Triclinic Sn2Ge2SeS2Te from first principles

This crystal was derived from Sn2Ge2Se3Te (Pm; itself made from GeSe by substitution) by replacing 66.7% of the Se by S in an ordered pattern, then rearranging the S and Se atoms into a pattern of space group P1.

Method
We optimised the atoms and lattice with plane-wave PBEsol in GPAW. We then ran the hybrid HSE06 (VASP) on the result.

Computing times, on virtual CPUs of a shared server
Method | k-points | One run
PBEsol (GPAW) | 4×4×4 | 5.8 min on 8 CPUs
r2SCAN (VASP) | 4×4×4 | not given
HSE06 (VASP) | 3×3×3 | not given
One run is the wall time to compute the 16-atom cell from scratch, at fixed geometry with those k-points, plus any analysis of its bands, orbitals and charges, which differs between methods.

The HSE06 k-mesh misses a band edge, which was reached by a step of 0.18 eV along the PBEsol bands. Spin-orbit coupling is left out of the properties listed below, though the crystal holds Te. The formation energy's elemental references include the S8 molecule.

Structure
The crystal is triclinic (P1). Its primitive cell in extended XYZ format, in Å:
16
Lattice="-0.0007 -3.9489 4.5519 -0.0009 -3.9512 -4.5537 10.774 3.9524 -0.033" pbc="T T T"
Ge 4.257 -3.88 1.706
Ge 4.369 -0.065 1.642
Ge 6.327 -1.962 3.085
Ge 6.265 -1.986 -1.434
S 1.853 -3.95 2.222
S 6.81 -0.01 -0.029
S 6.792 -3.942 -0.005
S 3.986 -1.988 0.133
Se 1.816 -3.942 -2.418
Se 3.987 -5.906 0.071
Sn 1.292 -5.97 -0.629
Sn 1.389 -1.925 -0.585
Sn 9.403 -3.948 0.223
Sn 9.44 -0.004 0.217
Te 9.134 -1.971 2.323
Te 9.057 -1.982 -2.25

Properties
Band gap (eV): PBEsol gives 0.32, HSE06 gives 0.70
Formation energy (eV/atom): PBEsol gives −0.285
Volume per atom (Å³): PBEsol gives 24.22

In PBEsol the gap is indirect. The machine-learned potential MACE-MPA-0 disagrees on the volume per atom, giving 27.02 Å³.

Stability
At 0 K, the machine-learned potential MACE-MPA-0 finds no imaginary vibration in a supercell of 64 atoms. In PBEsol another ordering, of space group Pm, lies 2 meV/atom lower.